Trigonal Ga3Al2BP6 from first principles

Ga3Al2BP6 was built from Ga3Al2BAs6 (P3m1; itself made from GaAs by substitution) by replacing As by P.

Structure relaxed by HSE06 in our DFT code. Also run on that structure: G0W0@r2SCAN (VASP). Relaxed separately: r2SCAN (our DFT code).

Computing times, on virtual CPUs of a shared AMD EPYC server
Method | k-points | One run
HSE06 (our DFT code) | 7×7×1 | 46 s on 2 CPUs
r2SCAN (our DFT code) | 7×7×1 | 22 s on 1 CPU
r2SCAN (GPAW) | 7×7×1 | not given
HISS (our DFT code) | 4×4×1 | 45 s on 1 CPU
G0W0@r2SCAN (VASP) | 5×5×1 | not given
evGW0@r2SCAN (VASP) | 4×4×1 | not given
One run is the wall time to compute the 12-atom cell from scratch, at fixed geometry with those k-points, plus any analysis of its bands, orbitals and charges, which differs between methods. Semilocal runs correct the energies, forces and stresses of HISS (our DFT code) for a coarse k-mesh, and a single run's time leaves them out.

The G0W0@r2SCAN gap is rough, as its basis and k-mesh aren't fully converged. The formation energy's elemental references include orthorhombic P.

data_Ga3Al2BP6
_symmetry_space_group_name_H-M 'P3m1'
_symmetry_Int_Tables_number 156
_cell_length_a 3.766
_cell_length_b 3.766
_cell_length_c 18.549
_cell_angle_alpha 90
_cell_angle_beta 90
_cell_angle_gamma 120
loop_
_atom_site_label
_atom_site_fract_x
_atom_site_fract_y
_atom_site_fract_z
B1 0 0 0.5051
Al1 0.3333 0.6667 0.1719
Al2 0.6667 0.3333 0.3448
Ga1 0 0 0.9994
Ga2 0.3333 0.6667 0.6556
Ga3 0.6667 0.3333 0.8274
P1 0 0 0.1266
P2 0.3333 0.6667 0.2993
P3 0.6667 0.3333 0.4726
P4 0 0 0.6105
P5 0.3333 0.6667 0.7824
P6 0.6667 0.3333 0.9544

Method | Band gap (eV) | Formation energy (eV/atom) | Volume per atom (Å³) | Harmonic-mean electron mass (m_e)
HSE06 | 1.50 | −0.438 | 18.98 | n/a
G0W0@r2SCAN | 1.62 | n/a | n/a | n/a
r2SCAN | 1.04 | −0.453 | 18.97 | 0.218

In HSE06 the gap is direct. The self-consistent evGW0@r2SCAN in the program VASP gives a band gap of 1.69 eV. The tight-binding model GFN1-xTB disagrees on the volume per atom, giving 20.40 Å³.

At 0 K, HSE06 finds no imaginary vibration at the zone centre.